Trigonal Ge2SnSSe2 from first principles

This crystal was derived from Pb2SnSSe2 (P3m1; itself made from PbSe by substitution) by replacing Pb by Ge.

PBEsol: plane-wave DFT, gave the structure
HSE06: hybrid DFT, at the PBEsol geometry
SevenNet-0: machine-learned potential, relaxed for itself

Computing times, on virtual CPUs of a shared Intel Xeon (Granite Rapids) server
Method | k-points | One run
PBEsol | 12×12×4 | 1.7 min on 1 CPU
HSE06 | 7×7×3 | 3.1 min on 2 CPUs
SevenNet-0 | n/a | under 1 s on 1 CPU
One run is the wall time to compute the 6-atom cell from scratch, at fixed geometry with those k-points, plus any analysis of its bands, orbitals and charges, which differs between methods.

The formation energy's elemental references include the S8 molecule.

data_Ge2SnSSe2
_symmetry_space_group_name_H-M 'P3m1'
_symmetry_Int_Tables_number 156
_cell_length_a 3.959
_cell_length_b 3.959
_cell_length_c 9.944
_cell_angle_alpha 90
_cell_angle_beta 90
_cell_angle_gamma 120
loop_
_atom_site_label
_atom_site_fract_x
_atom_site_fract_y
_atom_site_fract_z
S1 0.3333 0.6667 0.8381
Se1 0 0 0.4778
Se2 0.6667 0.3333 0.1523
Sn1 0.6667 0.3333 0.6865
Ge1 0 0 0.0101
Ge2 0.3333 0.6667 0.3353

Sn has 3 S at 2.74 and 3 Se at 3.09 Å.

Property | PBEsol | HSE06 | SevenNet-0
Band gap (eV) | n/a | 0.37 | n/a
Formation energy (eV/atom) | −0.314 | n/a | −0.293
Volume per atom (Å³) | 22.49 | n/a | 25.40
Bulk modulus (GPa) | 48 | n/a | 23
Shear modulus (GPa) | 30 | n/a | 10
Debye temperature from elasticity (K) | 271 | n/a | 158
Highest TO phonon at Γ (cm⁻¹) | 223 | n/a | 234

The polar vibrations of monochalcogenides of Ge, Sn or Pb are sensitive to the pseudopotential, the basis and, with a narrow gap or none, the k-mesh. Under one functional, two programs can differ on them by tens of cm⁻¹, and even on whether the cell is stable, so a difference between methods needn't come from the functional. At 0 K, PBEsol finds no imaginary vibration at the zone centre.